Relaxed structures: Fe3Co2Ni7

Biaxial strain was applied to Fe3Co2Ni7 in the (001) plane. Positive strain is tensile. The atoms and the rest of the lattice relaxed, so that the only stress is the imposed one.

Fe3Co2Ni7 (P-4m2), spin-polarized, relaxed in r2SCAN (VASP):
{"group": "P-4m2", "cell": {"a": 3.533, "c": 10.435}, "sites": [["Co", "2g", 0, 0.5, 0.1664], ["Fe", "1a", 0, 0, 0], ["Fe", "2e", 0, 0, 0.3311], ["Ni", "1b", 0.5, 0.5, 0], ["Ni", "2f", 0.5, 0.5, 0.334], ["Ni", "2g", 0, 0.5, 0.5006], ["Ni", "2g", 0, 0.5, 0.8328]]}

Fe3Co2Ni7 (P-4m2), -2.4% biaxial strain in the (001) plane, spin-polarized, relaxed in PBEsol (VASP):
{"group": "P-4m2", "cell": {"a": 3.417, "c": 10.647}, "sites": [["Co", "2g", 0, 0.5, 0.1665], ["Fe", "1a", 0, 0, 0], ["Fe", "2e", 0, 0, 0.3317], ["Ni", "1b", 0.5, 0.5, 0], ["Ni", "2f", 0.5, 0.5, 0.333], ["Ni", "2g", 0, 0.5, 0.5005], ["Ni", "2g", 0, 0.5, 0.8331]]}

Fe3Co2Ni7 (P-4m2), -1.2% biaxial strain in the (001) plane, spin-polarized, relaxed in PBEsol (VASP):
{"group": "P-4m2", "cell": {"a": 3.459, "c": 10.503}, "sites": [["Co", "2g", 0, 0.5, 0.1665], ["Fe", "1a", 0, 0, 0], ["Fe", "2e", 0, 0, 0.3315], ["Ni", "1b", 0.5, 0.5, 0], ["Ni", "2f", 0.5, 0.5, 0.3329], ["Ni", "2g", 0, 0.5, 0.5005], ["Ni", "2g", 0, 0.5, 0.8331]]}

Fe3Co2Ni7 (P-4m2), +1.2% biaxial strain in the (001) plane, spin-polarized, relaxed in PBEsol (VASP):
{"group": "P-4m2", "cell": {"a": 3.543, "c": 10.209}, "sites": [["Co", "2g", 0, 0.5, 0.1664], ["Fe", "1a", 0, 0, 0], ["Fe", "2e", 0, 0, 0.3312], ["Ni", "1b", 0.5, 0.5, 0], ["Ni", "2f", 0.5, 0.5, 0.3326], ["Ni", "2g", 0, 0.5, 0.5004], ["Ni", "2g", 0, 0.5, 0.8332]]}

Fe3Co2Ni7 (P-4m2), +2.4% biaxial strain in the (001) plane, spin-polarized, relaxed in PBEsol (VASP):
{"group": "P-4m2", "cell": {"a": 3.585, "c": 10.057}, "sites": [["Co", "2g", 0, 0.5, 0.1664], ["Fe", "1a", 0, 0, 0], ["Fe", "2e", 0, 0, 0.331], ["Ni", "1b", 0.5, 0.5, 0], ["Ni", "2f", 0.5, 0.5, 0.3325], ["Ni", "2g", 0, 0.5, 0.5004], ["Ni", "2g", 0, 0.5, 0.8333]]}

Fe3Co2Ni7 (P-4m2), +2.4% biaxial strain in the (001) plane, spin-polarized, relaxed in r2SCAN (VASP):
{"group": "P-4m2", "cell": {"a": 3.618, "c": 10.098}, "sites": [["Co", "2g", 0, 0.5, 0.1662], ["Fe", "1a", 0, 0, 0], ["Fe", "2e", 0, 0, 0.3307], ["Ni", "1b", 0.5, 0.5, 0], ["Ni", "2f", 0.5, 0.5, 0.3335], ["Ni", "2g", 0, 0.5, 0.5004], ["Ni", "2g", 0, 0.5, 0.833]]}

Fe3Co2Ni7 (P-4m2), +2.4% biaxial strain in the (001) plane, other dimensions held, spin-polarized, relaxed in PBEsol (VASP):
{"group": "P-4m2", "cell": {"a": 3.585, "c": 10.356}, "sites": [["Co", "2g", 0, 0.5, 0.1663], ["Fe", "1a", 0, 0, 0], ["Fe", "2e", 0, 0, 0.331], ["Ni", "1b", 0.5, 0.5, 0], ["Ni", "2f", 0.5, 0.5, 0.3325], ["Ni", "2g", 0, 0.5, 0.5005], ["Ni", "2g", 0, 0.5, 0.8332]]}
